Relaxed structures: NaCuSe

In NaCuSe, every Cu atom was replaced by Ag, Cs or Au. Each began in the structure of NaCuSe, and the atoms and the lattice relaxed within its symmetry.

NaCsSe (P4/nmm), unstable to distortion according to a learned potential, relaxed in PBEsol:
{"group": "P4/nmm", "origin": 2, "cell": {"a": 5.088, "c": 8.509}, "sites": [["Cs", "2b", 0.25, 0.75, 0.5], ["Na", "2c", 0.25, 0.25, 0.905], ["Se", "2c", 0.25, 0.25, 0.2283]]}
